Relaxed structures from a DFT study of Ag on Si's site in Si (Fd-3m)

They can include metastable forms and reference structures, such as a clean host or a free molecule. Learned potentials proposed many of the starting structures, and made any amorphous part.

A periodic cell (Si54), relaxed in r2SCAN:
{"group": "Imma", "cell": {"a": 3.85, "b": 3.85, "c": 5.444}, "sites": [["Si", "4e", 0, 0.25, 0.3744]]}

A periodic cell (AgSi53, charge -3), relaxed in r2SCAN:
54
Lattice="8.1665 -8.1665 0 8.1665 0 8.1665 0 -8.1665 8.1665" pbc="T T T"
Si 7.571 -6.212 2.007
Si 4.812 -3.454 2.023
Si 2.132 -0.761 2.093
Si 8.879 -10.192 3.406
Si 6.143 -7.425 3.385
Si 3.397 -4.749 3.424
Si 7.479 -8.829 4.729
Si 10.202 -6.116 4.731
Si 4.742 -6.143 4.76
Si 2.001 -3.395 4.772
Si 7.504 -3.391 4.756
Si 4.76 -0.649 4.768
Si 8.888 -12.934 6.14
Si 6.128 -10.193 6.124
Si 11.571 -10.211 6.127
Si 8.843 -7.477 6.117
Si 3.378 -7.43 6.143
Si 6.1 -4.743 6.118
Si 7.483 -11.586 7.474
Si 4.736 -8.844 7.475
Si 10.207 -8.843 7.484
Si 2.028 -6.125 7.492
Si 7.476 -6.11 7.472
Si 12.944 -6.117 7.471
Si 4.754 -3.396 7.517
Si 10.207 -3.363 7.473
Si 7.47 -0.667 7.474
Ag 8.959 -15.779 8.823
Si 11.539 -12.941 8.799
Si 14.297 -10.173 8.796
Si 6.104 -7.476 8.844
Si 11.57 -7.469 8.85
Si 8.838 -4.733 8.842
Si 6.183 -12.99 8.882
Si 3.448 -10.246 8.887
Si 8.835 -10.21 8.851
Si 10.198 -11.589 10.203
Si 7.47 -8.839 10.204
Si 12.953 -8.828 10.201
Si 4.725 -6.117 10.196
Si 10.199 -6.103 10.204
Si 7.482 -3.35 10.193
Si 14.296 -12.924 11.547
Si 11.565 -15.683 11.573
Si 8.795 -12.951 11.551
Si 6.114 -10.21 11.586
Si 11.557 -10.19 11.558
Si 8.839 -7.475 11.577
Si 12.927 -11.558 12.915
Si 10.203 -8.838 12.946
Si 7.476 -6.111 12.942
Si 14.286 -15.686 14.298
Si 11.556 -12.922 14.291
Si 8.788 -10.183 14.299

A periodic cell (AgSi53, charge -1), relaxed in r2SCAN:
54
Lattice="8.1665 -8.1665 0 8.1665 0 8.1665 0 -8.1665 8.1665" pbc="T T T"
Si 4.771 -3.395 2.036
Si 7.536 -6.178 2.172
Si 2.011 -0.606 2.174
Si 8.842 -10.193 3.433
Si 6.124 -7.497 3.44
Si 3.409 -4.756 3.402
Si 7.481 -8.851 4.808
Si 4.771 -6.117 4.763
Si 10.234 -6.098 4.811
Si 2.048 -3.394 4.762
Si 7.494 -3.396 4.763
Si 4.772 -0.676 4.762
Si 8.897 -12.927 6.115
Si 11.583 -10.209 6.132
Si 8.857 -7.476 6.148
Si 3.412 -7.439 6.109
Si 6.124 -4.75 6.132
Si 6.121 -10.215 6.169
Si 7.52 -11.587 7.489
Si 4.753 -8.813 7.487
Si 10.221 -8.846 7.495
Si 2.094 -6.09 7.46
Si 7.489 -6.109 7.495
Si 12.961 -6.141 7.487
Si 4.771 -3.395 7.51
Si 10.191 -3.364 7.49
Si 7.446 -0.699 7.457
Ag 8.855 -15.647 8.778
Si 11.578 -12.927 8.805
Si 14.299 -10.194 8.806
Si 6.196 -12.99 8.853
Si 8.863 -10.214 8.862
Si 3.349 -10.129 8.854
Si 6.125 -7.469 8.862
Si 11.585 -7.484 8.86
Si 8.848 -4.742 8.861
Si 10.232 -11.585 10.204
Si 12.955 -8.851 10.203
Si 7.498 -8.838 10.203
Si 4.758 -6.098 10.206
Si 10.213 -6.117 10.204
Si 7.484 -3.366 10.202
Si 11.59 -15.62 11.61
Si 8.873 -12.926 11.601
Si 14.306 -12.916 11.572
Si 6.135 -10.202 11.566
Si 11.576 -10.2 11.573
Si 8.854 -7.477 11.575
Si 12.94 -11.56 12.938
Si 10.215 -8.837 12.939
Si 7.497 -6.115 12.939
Si 14.295 -15.682 14.269
Si 11.593 -12.902 14.339
Si 8.813 -10.195 14.278

A periodic cell (AgSi53, charge -1, atomic moments summing to 0.9 μB), relaxed in r2SCAN:
54
Lattice="8.1665 -8.1665 0 8.1665 0 8.1665 0 -8.1665 8.1665" pbc="T T T"
Si 7.455 -6.114 2.048
Si 4.764 -3.401 2.04
Si 2.058 -0.702 2.046
Si 8.86 -10.202 3.385
Si 6.125 -7.474 3.387
Si 3.401 -4.764 3.414
Si 7.49 -8.842 4.734
Si 10.204 -6.129 4.734
Si 4.766 -6.137 4.759
Si 2.027 -3.4 4.761
Si 7.499 -3.402 4.763
Si 4.764 -0.668 4.761
Si 8.894 -12.937 6.143
Si 6.133 -10.203 6.114
Si 11.571 -10.21 6.12
Si 8.847 -7.486 6.112
Si 3.403 -7.439 6.141
Si 6.122 -4.762 6.12
Si 7.499 -11.571 7.468
Si 4.767 -8.835 7.467
Si 10.207 -8.845 7.476
Si 2.108 -6.068 7.505
Si 7.489 -6.124 7.476
Si 12.927 -6.13 7.47
Si 4.763 -3.403 7.483
Si 10.202 -3.401 7.471
Si 7.418 -0.74 7.518
Ag 8.852 -15.644 8.772
Si 6.122 -12.927 8.833
Si 11.594 -12.907 8.831
Si 3.408 -10.207 8.833
Si 8.848 -10.207 8.85
Si 14.263 -10.234 8.838
Si 6.128 -7.485 8.849
Si 11.568 -7.486 8.849
Si 8.847 -4.763 8.85
Si 10.215 -11.572 10.2
Si 12.931 -8.852 10.203
Si 7.492 -8.842 10.21
Si 4.764 -6.117 10.2
Si 10.206 -6.126 10.21
Si 7.481 -3.399 10.203
Si 11.566 -15.663 11.548
Si 8.836 -12.938 11.548
Si 14.305 -12.943 11.58
Si 6.128 -10.204 11.578
Si 11.555 -10.196 11.58
Si 8.848 -7.484 11.59
Si 12.932 -11.568 12.918
Si 10.208 -8.835 12.963
Si 7.496 -6.127 12.963
Si 14.298 -15.684 14.31
Si 11.563 -12.934 14.277
Si 8.816 -10.196 14.312

A periodic cell (AgSi53, charge +1), relaxed in r2SCAN:
54
Lattice="8.1665 -8.1665 0 8.1665 0 8.1665 0 -8.1665 8.1665" pbc="T T T"
Si 7.424 -6.083 2.047
Si 4.765 -3.4 2.049
Si 2.093 -0.732 2.047
Si 8.83 -10.209 3.362
Si 6.12 -7.505 3.366
Si 3.398 -4.768 3.389
Si 7.493 -8.842 4.735
Si 4.774 -6.12 4.743
Si 10.201 -6.132 4.738
Si 2.047 -3.4 4.749
Si 7.479 -3.398 4.756
Si 4.76 -0.687 4.752
Si 6.139 -10.197 6.106
Si 11.56 -10.201 6.111
Si 8.846 -7.488 6.103
Si 3.414 -7.436 6.148
Si 6.134 -4.772 6.11
Si 8.891 -12.93 6.155
Si 4.76 -3.408 7.446
Si 7.515 -11.543 7.466
Si 4.795 -8.818 7.462
Si 10.202 -8.841 7.468
Si 7.494 -6.128 7.468
Si 12.9 -6.145 7.471
Si 10.187 -3.428 7.473
Si 2.186 -5.996 7.551
Si 7.331 -0.817 7.572
Ag 8.848 -15.65 8.668
Si 6.116 -12.917 8.765
Si 3.419 -10.213 8.763
Si 6.146 -7.478 8.849
Si 11.645 -12.855 8.887
Si 14.202 -10.296 8.897
Si 8.854 -10.19 8.851
Si 11.55 -7.494 8.852
Si 8.84 -4.78 8.852
Si 10.225 -11.53 10.211
Si 12.887 -8.864 10.216
Si 7.504 -8.829 10.211
Si 4.806 -6.107 10.21
Si 10.196 -6.136 10.212
Si 7.47 -3.443 10.216
Si 11.574 -15.629 11.528
Si 8.868 -12.932 11.526
Si 14.309 -12.95 11.627
Si 6.134 -10.197 11.554
Si 11.547 -10.191 11.627
Si 8.849 -7.483 11.601
Si 12.93 -11.569 12.942
Si 10.197 -8.818 12.99
Si 7.51 -6.139 12.989
Si 14.291 -15.679 14.321
Si 11.556 -12.94 14.273
Si 8.824 -10.196 14.328

A periodic cell (AgSi53, charge +1, atomic moments summing to 0.9 μB), relaxed in r2SCAN:
54
Lattice="8.1665 -8.1665 0 8.1665 0 8.1665 0 -8.1665 8.1665" pbc="T T T"
Si 4.763 -3.403 2.062
Si 7.438 -6.078 2.151
Si 2.093 -0.723 2.151
Si 8.823 -10.221 3.419
Si 6.107 -7.51 3.42
Si 3.392 -4.774 3.396
Si 7.483 -8.849 4.781
Si 4.757 -6.114 4.767
Si 10.214 -6.119 4.784
Si 2.055 -3.408 4.767
Si 7.471 -3.397 4.767
Si 4.77 -0.693 4.767
Si 8.831 -12.927 6.107
Si 6.119 -10.215 6.129
Si 11.571 -10.21 6.13
Si 3.408 -7.502 6.106
Si 8.847 -7.485 6.128
Si 6.121 -4.763 6.13
Si 2.121 -6.051 7.413
Si 7.407 -0.753 7.413
Si 7.497 -11.561 7.481
Si 4.774 -8.836 7.48
Si 10.208 -8.846 7.479
Si 7.487 -6.123 7.48
Si 12.923 -6.133 7.481
Si 4.764 -3.403 7.488
Si 10.2 -3.408 7.482
Ag 8.846 -15.654 8.815
Si 6.138 -12.942 8.812
Si 11.58 -12.922 8.841
Si 3.392 -10.193 8.812
Si 8.853 -10.206 8.845
Si 14.28 -10.216 8.841
Si 6.13 -7.48 8.845
Si 11.566 -7.49 8.845
Si 8.841 -4.763 8.845
Si 10.214 -11.566 10.194
Si 7.492 -8.843 10.193
Si 12.928 -8.848 10.195
Si 4.77 -6.12 10.195
Si 10.204 -6.126 10.192
Si 7.484 -3.4 10.195
Si 11.589 -15.624 11.587
Si 8.877 -12.914 11.585
Si 14.29 -12.923 11.562
Si 6.135 -10.198 11.56
Si 11.574 -10.211 11.562
Si 8.848 -7.485 11.557
Si 12.932 -11.567 12.923
Si 10.209 -8.845 12.908
Si 7.488 -6.124 12.908
Si 14.285 -15.634 14.269
Si 11.578 -12.92 14.296
Si 8.865 -10.212 14.271

A periodic cell (AgSi53, charge -2, atomic moments summing to 0.5 μB), relaxed in r2SCAN:
54
Lattice="8.1665 -8.1665 0 8.1665 0 8.1665 0 -8.1665 8.1665" pbc="T T T"
Si 4.765 -3.406 2.021
Si 7.517 -6.161 2.082
Si 2.019 -0.646 2.097
Si 8.868 -10.199 3.409
Si 6.131 -7.465 3.406
Si 3.403 -4.759 3.412
Si 7.483 -8.847 4.756
Si 4.758 -6.142 4.759
Si 10.216 -6.117 4.762
Si 2.023 -3.405 4.765
Si 7.503 -3.402 4.755
Si 4.766 -0.668 4.758
Si 8.895 -12.94 6.127
Si 6.122 -10.208 6.135
Si 11.585 -10.224 6.124
Si 8.848 -7.484 6.128
Si 3.393 -7.438 6.125
Si 6.113 -4.754 6.119
Si 7.494 -11.591 7.473
Si 10.216 -8.854 7.478
Si 4.741 -8.835 7.476
Si 2.051 -6.121 7.479
Si 7.482 -6.116 7.481
Si 12.95 -6.131 7.471
Si 4.767 -3.407 7.513
Si 10.197 -3.369 7.477
Si 7.465 -0.686 7.464
Ag 8.852 -15.669 8.794
Si 11.555 -12.943 8.794
Si 8.849 -10.219 8.847
Si 14.305 -10.191 8.793
Si 6.114 -7.481 8.849
Si 11.58 -7.487 8.846
Si 8.848 -4.75 8.85
Si 6.157 -12.966 8.868
Si 3.374 -10.173 8.876
Si 10.213 -11.596 10.195
Si 7.486 -8.846 10.2
Si 12.961 -8.847 10.193
Si 4.737 -6.117 10.196
Si 10.21 -6.124 10.203
Si 7.486 -3.367 10.193
Si 11.569 -15.665 11.579
Si 8.832 -12.941 11.571
Si 14.302 -12.932 11.552
Si 6.123 -10.211 11.572
Si 11.567 -10.201 11.552
Si 8.847 -7.486 11.578
Si 12.934 -11.567 12.914
Si 10.214 -8.848 12.939
Si 7.486 -6.12 12.941
Si 14.292 -15.694 14.281
Si 11.571 -12.916 14.304
Si 8.798 -10.197 14.283

A periodic cell (AgSi53, atomic moments summing to 0.4 μB), relaxed in r2SCAN:
54
Lattice="8.1665 -8.1665 0 8.1665 0 8.1665 0 -8.1665 8.1665" pbc="T T T"
Si 4.765 -3.402 2.031
Si 7.477 -6.138 2.095
Si 2.04 -0.678 2.095
Si 8.831 -10.207 3.39
Si 6.118 -7.503 3.395
Si 3.402 -4.763 3.389
Si 4.768 -6.122 4.747
Si 2.042 -3.401 4.749
Si 7.484 -8.849 4.763
Si 10.212 -6.121 4.767
Si 7.484 -3.402 4.752
Si 4.761 -0.684 4.75
Si 8.892 -12.928 6.13
Si 6.126 -10.208 6.13
Si 11.57 -10.212 6.114
Si 8.847 -7.486 6.121
Si 3.412 -7.438 6.125
Si 6.122 -4.761 6.114
Si 7.514 -11.564 7.472
Si 4.772 -8.818 7.47
Si 10.21 -8.849 7.474
Si 7.485 -6.12 7.474
Si 12.923 -6.148 7.475
Si 2.134 -6.045 7.501
Si 4.763 -3.403 7.476
Si 10.186 -3.406 7.477
Si 7.388 -0.764 7.508
Ag 8.85 -15.649 8.718
Si 6.154 -12.957 8.8
Si 11.607 -12.895 8.84
Si 3.379 -10.175 8.801
Si 14.25 -10.248 8.847
Si 8.856 -10.203 8.853
Si 6.132 -7.476 8.852
Si 11.562 -7.494 8.852
Si 8.839 -4.768 8.853
Si 10.226 -11.56 10.202
Si 12.917 -8.863 10.205
Si 7.497 -8.837 10.204
Si 4.777 -6.106 10.203
Si 10.201 -6.13 10.205
Si 7.471 -3.412 10.205
Si 11.572 -15.632 11.557
Si 8.866 -12.935 11.553
Si 14.304 -12.941 11.596
Si 6.129 -10.204 11.553
Si 11.556 -10.197 11.596
Si 8.848 -7.484 11.586
Si 12.931 -11.568 12.933
Si 10.204 -8.829 12.964
Si 7.502 -6.131 12.964
Si 14.288 -15.684 14.291
Si 11.57 -12.927 14.298
Si 8.818 -10.204 14.296

A periodic cell (AgSi127, charge -1), relaxed in r2SCAN:
128
Lattice="10.8887 -10.8887 0 10.8887 0 10.8887 0 -10.8887 10.8887" pbc="T T T"
Si 7.523 -6.165 2.032
Si 4.728 -3.362 2.032
Si 10.245 -8.926 2.172
Si 2.009 -0.599 2.176
Si 11.557 -12.919 3.427
Si 8.824 -10.231 3.445
Si 6.132 -7.492 3.399
Si 3.395 -4.751 3.397
Si 4.763 -6.121 4.75
Si 7.487 -3.408 4.748
Si 10.193 -11.582 4.803
Si 7.475 -8.852 4.777
Si 12.951 -8.828 4.804
Si 10.217 -6.124 4.767
Si 2.034 -3.401 4.768
Si 4.778 -0.675 4.778
Si 11.574 -15.646 6.122
Si 14.293 -12.93 6.123
Si 6.13 -10.206 6.122
Si 11.571 -10.206 6.134
Si 3.403 -7.486 6.11
Si 8.847 -7.485 6.123
Si 6.124 -4.764 6.115
Si 8.837 -12.943 6.157
Si 10.21 -14.306 7.5
Si 7.475 -11.567 7.497
Si 12.933 -11.569 7.489
Si 4.781 -8.845 7.457
Si 10.209 -8.843 7.489
Si 15.667 -8.845 7.498
Si 2.041 -6.119 7.466
Si 7.487 -6.122 7.487
Si 12.931 -6.105 7.501
Si 4.763 -3.405 7.487
Si 10.208 -3.407 7.465
Si 7.469 -0.683 7.455
Si 11.618 -18.382 8.826
Si 14.292 -15.66 8.844
Si 17.015 -12.931 8.842
Si 3.422 -10.166 8.807
Si 6.122 -7.485 8.843
Si 8.847 -4.757 8.844
Si 8.857 -15.675 8.866
Si 6.112 -12.925 8.863
Si 11.573 -12.933 8.851
Si 8.846 -10.204 8.851
Si 14.295 -10.208 8.851
Si 11.569 -7.48 8.852
Si 10.242 -17.049 10.204
Si 7.488 -14.295 10.207
Si 12.934 -14.297 10.209
Si 10.208 -11.57 10.21
Si 15.656 -11.571 10.21
Si 4.744 -11.537 10.197
Si 18.398 -8.877 10.197
Si 2.112 -8.816 10.162
Si 7.484 -8.843 10.21
Si 12.932 -8.844 10.21
Si 4.779 -6.113 10.211
Si 10.207 -6.117 10.21
Si 15.653 -6.117 10.208
Si 7.473 -3.413 10.21
Si 12.898 -3.363 10.205
Si 10.137 -0.709 10.159
Ag 11.572 -21.1 11.483
Si 14.312 -18.364 11.522
Si 17.014 -15.651 11.544
Si 19.717 -12.938 11.521
Si 8.932 -18.47 11.566
Si 6.126 -15.651 11.571
Si 11.579 -15.669 11.572
Si 8.847 -12.933 11.573
Si 14.297 -12.937 11.572
Si 3.321 -12.832 11.567
Si 6.115 -10.199 11.573
Si 11.57 -10.207 11.571
Si 17.024 -10.215 11.572
Si 8.843 -7.478 11.572
Si 14.293 -7.481 11.572
Si 11.562 -4.746 11.572
Si 12.944 -17.039 12.918
Si 10.215 -14.3 12.921
Si 15.662 -14.303 12.925
Si 7.481 -11.564 12.922
Si 12.933 -11.572 12.928
Si 18.387 -11.583 12.921
Si 4.755 -8.828 12.923
Si 10.206 -8.843 12.928
Si 15.658 -8.85 12.923
Si 7.481 -6.108 12.925
Si 12.926 -6.114 12.922
Si 10.199 -3.372 12.916
Si 14.319 -21.07 14.336
Si 11.587 -18.383 14.314
Si 17.017 -18.37 14.288
Si 8.856 -15.665 14.283
Si 14.288 -15.66 14.284
Si 19.743 -15.639 14.284
Si 6.12 -12.923 14.286
Si 11.57 -12.936 14.287
Si 17.015 -12.93 14.287
Si 8.843 -10.207 14.288
Si 14.297 -10.208 14.288
Si 11.569 -7.478 14.287
Si 10.214 -11.564 15.642
Si 12.926 -8.85 15.642
Si 10.208 -6.116 15.65
Si 15.654 -17.011 15.654
Si 12.933 -14.296 15.65
Si 18.376 -14.289 15.653
Si 15.656 -11.57 15.652
Si 7.486 -8.843 15.652
Si 17.011 -21.095 17.011
Si 14.305 -18.357 17.048
Si 19.745 -18.376 17.017
Si 11.567 -15.656 17.01
Si 17.015 -15.65 17.017
Si 8.846 -12.931 16.995
Si 14.286 -12.925 17.018
Si 11.569 -10.207 17.013
Si 18.379 -17.015 18.377
Si 15.651 -14.286 18.377
Si 12.926 -11.562 18.384
Si 10.214 -8.852 18.384
Si 19.716 -21.138 19.691
Si 11.522 -12.922 19.713
Si 17.029 -18.376 19.752
Si 14.283 -15.626 19.756

A periodic cell (AgSi127, charge +1), relaxed in r2SCAN:
128
Lattice="10.8887 -10.8887 0 10.8887 0 10.8887 0 -10.8887 10.8887" pbc="T T T"
Si 7.486 -6.123 2.044
Si 4.768 -3.401 2.044
Si 10.151 -8.816 2.059
Si 2.09 -0.721 2.059
Si 11.543 -12.924 3.367
Si 8.841 -10.237 3.376
Si 6.122 -7.488 3.388
Si 3.401 -4.765 3.387
Si 7.484 -8.845 4.747
Si 10.207 -6.127 4.742
Si 2.044 -3.401 4.744
Si 4.766 -0.681 4.745
Si 10.207 -11.569 4.76
Si 12.931 -8.848 4.761
Si 4.762 -6.126 4.758
Si 7.491 -3.399 4.757
Si 11.571 -15.649 6.116
Si 8.848 -12.932 6.121
Si 14.288 -12.926 6.098
Si 6.131 -10.207 6.115
Si 11.569 -10.209 6.116
Si 3.406 -7.485 6.127
Si 8.852 -7.49 6.098
Si 6.127 -4.762 6.107
Si 10.214 -14.289 7.477
Si 7.492 -11.564 7.476
Si 12.933 -11.572 7.471
Si 15.648 -8.85 7.478
Si 4.781 -8.838 7.479
Si 10.207 -8.844 7.471
Si 2.052 -6.116 7.485
Si 7.49 -6.127 7.466
Si 12.927 -6.127 7.479
Si 4.76 -3.4 7.465
Si 10.198 -3.405 7.49
Si 7.476 -0.691 7.485
Si 8.854 -15.646 8.84
Si 14.299 -15.644 8.842
Si 6.136 -12.926 8.839
Si 11.572 -12.926 8.837
Si 17.005 -12.938 8.842
Si 8.854 -10.206 8.836
Si 14.286 -10.21 8.837
Si 6.136 -7.479 8.842
Si 11.568 -7.49 8.838
Si 8.84 -4.771 8.843
Si 11.6 -18.376 8.874
Si 3.416 -10.177 8.864
Si 10.229 -16.996 10.2
Si 7.501 -14.279 10.203
Si 12.935 -14.282 10.198
Si 10.214 -11.565 10.199
Si 15.644 -11.573 10.197
Si 4.789 -11.548 10.197
Si 18.351 -8.862 10.199
Si 7.498 -8.841 10.198
Si 12.928 -8.85 10.2
Si 4.812 -6.079 10.195
Si 10.206 -6.131 10.198
Si 15.641 -6.134 10.204
Si 7.439 -3.448 10.197
Si 12.915 -3.42 10.202
Si 2.194 -8.715 10.256
Si 10.053 -0.817 10.27
Ag 11.572 -21.093 11.394
Si 8.846 -18.374 11.513
Si 6.127 -15.651 11.534
Si 3.408 -12.927 11.513
Si 14.389 -18.281 11.583
Si 17.014 -15.653 11.577
Si 11.578 -15.635 11.569
Si 19.636 -13.026 11.595
Si 8.858 -12.921 11.569
Si 14.289 -12.927 11.569
Si 6.146 -10.2 11.568
Si 11.57 -10.208 11.567
Si 16.994 -10.215 11.569
Si 8.853 -7.488 11.569
Si 14.284 -7.493 11.569
Si 11.563 -4.781 11.569
Si 12.951 -16.984 12.923
Si 10.217 -14.279 12.929
Si 15.647 -14.29 12.928
Si 7.5 -11.561 12.929
Si 12.929 -11.566 12.931
Si 18.335 -11.589 12.931
Si 15.642 -8.852 12.93
Si 4.801 -8.825 12.925
Si 10.212 -8.848 12.931
Si 7.491 -6.128 12.928
Si 12.925 -6.134 12.93
Si 10.191 -3.436 12.928
Si 14.293 -21.065 14.257
Si 11.599 -18.386 14.25
Si 17.034 -18.368 14.311
Si 19.731 -15.671 14.31
Si 8.853 -15.647 14.275
Si 14.296 -15.637 14.309
Si 6.132 -12.924 14.276
Si 11.572 -12.923 14.3
Si 16.991 -12.938 14.311
Si 8.856 -10.205 14.3
Si 14.286 -10.21 14.299
Si 11.568 -7.49 14.299
Si 15.657 -17.01 15.658
Si 12.931 -14.277 15.667
Si 18.372 -14.294 15.656
Si 10.213 -11.565 15.661
Si 15.639 -11.567 15.669
Si 7.502 -8.847 15.668
Si 12.93 -8.848 15.66
Si 10.21 -6.138 15.668
Si 17.011 -21.094 17.006
Si 14.292 -18.373 17.009
Si 19.75 -18.387 17.046
Si 11.573 -15.654 17.007
Si 17.015 -15.652 17.023
Si 8.848 -12.928 17.015
Si 14.28 -12.917 17.046
Si 11.571 -10.207 17.028
Si 18.378 -17.015 18.382
Si 15.652 -14.288 18.382
Si 12.918 -11.547 18.416
Si 10.228 -8.862 18.417
Si 17.004 -18.377 19.728
Si 14.289 -15.658 19.729
Si 19.732 -21.117 19.761
Si 11.55 -12.92 19.77

A periodic cell (AgSi127, charge -2, atomic moments summing to 0.5 μB), relaxed in r2SCAN:
128
Lattice="10.8887 -10.8887 0 10.8887 0 10.8887 0 -10.8887 10.8887" pbc="T T T"
Si 7.498 -6.138 2.025
Si 4.751 -3.39 2.026
Si 10.225 -8.869 2.108
Si 2.029 -0.656 2.113
Si 11.582 -12.928 3.413
Si 8.845 -10.197 3.413
Si 6.132 -7.487 3.401
Si 3.4 -4.755 3.401
Si 10.205 -11.571 4.764
Si 7.481 -8.858 4.766
Si 12.936 -8.84 4.766
Si 4.764 -6.123 4.754
Si 10.22 -6.12 4.765
Si 2.03 -3.406 4.766
Si 7.484 -3.405 4.752
Si 4.771 -0.668 4.768
Si 11.574 -15.648 6.122
Si 8.847 -12.929 6.131
Si 14.292 -12.93 6.12
Si 6.128 -10.202 6.122
Si 11.57 -10.207 6.124
Si 3.405 -7.482 6.124
Si 8.846 -7.485 6.119
Si 6.124 -4.764 6.124
Si 10.207 -14.297 7.487
Si 7.48 -11.569 7.486
Si 12.931 -11.569 7.483
Si 4.77 -8.857 7.47
Si 10.208 -8.845 7.483
Si 15.659 -8.843 7.488
Si 2.031 -6.118 7.471
Si 7.487 -6.126 7.486
Si 12.933 -6.116 7.488
Si 4.761 -3.401 7.486
Si 10.216 -3.41 7.469
Si 7.476 -0.671 7.467
Si 11.611 -18.377 8.836
Si 14.293 -15.661 8.845
Si 11.571 -12.933 8.848
Si 17.021 -12.932 8.844
Si 3.402 -10.166 8.834
Si 8.844 -10.205 8.848
Si 14.295 -10.209 8.848
Si 6.115 -7.483 8.844
Si 11.567 -7.48 8.848
Si 8.844 -4.755 8.844
Si 8.854 -15.665 8.857
Si 6.112 -12.922 8.857
Si 10.223 -17.041 10.203
Si 7.485 -14.291 10.201
Si 12.931 -14.299 10.206
Si 4.736 -11.554 10.203
Si 10.207 -11.569 10.204
Si 15.66 -11.569 10.206
Si 18.401 -8.86 10.201
Si 2.071 -8.822 10.177
Si 7.478 -8.845 10.205
Si 12.932 -8.844 10.204
Si 4.768 -6.12 10.22
Si 10.207 -6.115 10.206
Si 15.652 -6.121 10.201
Si 7.481 -3.406 10.219
Si 12.914 -3.37 10.204
Si 10.173 -0.702 10.173
Ag 11.572 -21.101 11.519
Si 14.289 -18.378 11.524
Si 19.737 -12.925 11.523
Si 8.887 -18.416 11.59
Si 6.125 -15.652 11.568
Si 11.569 -15.665 11.568
Si 17.013 -15.651 11.55
Si 3.363 -12.887 11.593
Si 8.845 -12.931 11.57
Si 14.294 -12.932 11.565
Si 6.113 -10.207 11.568
Si 11.569 -10.207 11.568
Si 17.025 -10.207 11.568
Si 8.844 -7.481 11.565
Si 14.292 -7.482 11.57
Si 11.568 -4.749 11.568
Si 12.933 -17.036 12.916
Si 10.209 -14.296 12.924
Si 15.658 -14.295 12.924
Si 7.481 -11.567 12.925
Si 12.932 -11.57 12.926
Si 18.398 -11.569 12.916
Si 4.742 -8.843 12.918
Si 10.205 -8.843 12.926
Si 15.658 -8.847 12.924
Si 7.482 -6.117 12.923
Si 12.929 -6.117 12.924
Si 10.207 -3.374 12.915
Si 14.297 -21.105 14.306
Si 11.559 -18.375 14.3
Si 17.007 -18.378 14.279
Si 8.849 -15.661 14.288
Si 14.285 -15.659 14.278
Si 19.743 -15.64 14.278
Si 6.117 -12.929 14.29
Si 11.567 -12.931 14.29
Si 17.022 -12.922 14.278
Si 8.845 -10.209 14.29
Si 14.293 -10.205 14.29
Si 11.57 -7.482 14.29
Si 15.652 -17.012 15.646
Si 12.933 -14.294 15.646
Si 18.377 -14.287 15.646
Si 15.657 -11.57 15.647
Si 7.483 -8.843 15.646
Si 10.206 -6.118 15.646
Si 10.207 -11.569 15.651
Si 12.93 -8.846 15.651
Si 17.009 -21.098 17.011
Si 14.293 -18.37 17.021
Si 19.744 -18.38 17.014
Si 11.567 -15.656 17.01
Si 17.014 -15.65 17.011
Si 8.842 -12.935 17.01
Si 14.284 -12.921 17.015
Si 11.568 -10.207 17.017
Si 18.378 -17.015 18.37
Si 15.65 -14.286 18.37
Si 12.926 -11.564 18.388
Si 10.211 -8.849 18.387
Si 19.731 -21.137 19.718
Si 17.026 -18.378 19.745
Si 14.284 -15.634 19.747
Si 11.524 -12.927 19.722
